Relaxed structures: ZrTi3O8

A uniaxial stress strained ZrTi3O8 along [001]. Positive strain is tensile. Indices refer to the conventional cell of the ordered crystal (C222). On the tetragonal axes of the simpler crystal in which Zr and Ti aren't told apart, [001] is of the type <110>. The atoms and the rest of the lattice relaxed, so that the only stress is the imposed one.

ZrTi3O8 (C222), -3% uniaxial strain along [001], relaxed in PBEsol (VASP):
{"group": "C222", "cell": {"a": 5.476, "b": 10.025, "c": 5.252}, "sites": [["O", "4g", 0, 0.2113, 0], ["O", "4h", 0, 0.2927, 0.5], ["O", "8l", 0.2413, 0.4484, 0.7404], ["Ti", "2c", 0, 0.5, 0.5], ["Ti", "4k", 0.25, 0.25, 0.7449], ["Zr", "2a", 0, 0, 0]]}

ZrTi3O8 (C222), -1.5% uniaxial strain along [001], relaxed in PBEsol (VASP):
{"group": "C222", "cell": {"a": 5.44, "b": 9.958, "c": 5.333}, "sites": [["O", "4g", 0, 0.2124, 0], ["O", "4h", 0, 0.292, 0.5], ["O", "8l", 0.2418, 0.4493, 0.74], ["Ti", "2c", 0, 0.5, 0.5], ["Ti", "4k", 0.25, 0.25, 0.7447], ["Zr", "2a", 0, 0, 0]]}

ZrTi3O8 (C222), +1.5% uniaxial strain along [001], relaxed in PBEsol (VASP):
{"group": "C222", "cell": {"a": 5.369, "b": 9.833, "c": 5.495}, "sites": [["O", "4g", 0, 0.2143, 0], ["O", "4h", 0, 0.291, 0.5], ["O", "8l", 0.2429, 0.4509, 0.7393], ["Ti", "2c", 0, 0.5, 0.5], ["Ti", "4k", 0.25, 0.25, 0.7445], ["Zr", "2a", 0, 0, 0]]}

ZrTi3O8 (C222), +3% uniaxial strain along [001], relaxed in PBEsol (VASP):
{"group": "C222", "cell": {"a": 5.334, "b": 9.775, "c": 5.576}, "sites": [["O", "4g", 0, 0.2152, 0], ["O", "4h", 0, 0.2906, 0.5], ["O", "8l", 0.2434, 0.4517, 0.739], ["Ti", "2c", 0, 0.5, 0.5], ["Ti", "4k", 0.25, 0.25, 0.7443], ["Zr", "2a", 0, 0, 0]]}

ZrTi3O8 (C222), +3% uniaxial strain along [001], other dimensions held, relaxed in PBEsol (VASP):
{"group": "C222", "cell": {"a": 5.406, "b": 9.891, "c": 5.576}, "sites": [["O", "4g", 0, 0.2134, 0], ["O", "4h", 0, 0.2917, 0.5], ["O", "8l", 0.243, 0.4505, 0.7392], ["Ti", "2c", 0, 0.5, 0.5], ["Ti", "4k", 0.25, 0.25, 0.7442], ["Zr", "2a", 0, 0, 0]]}
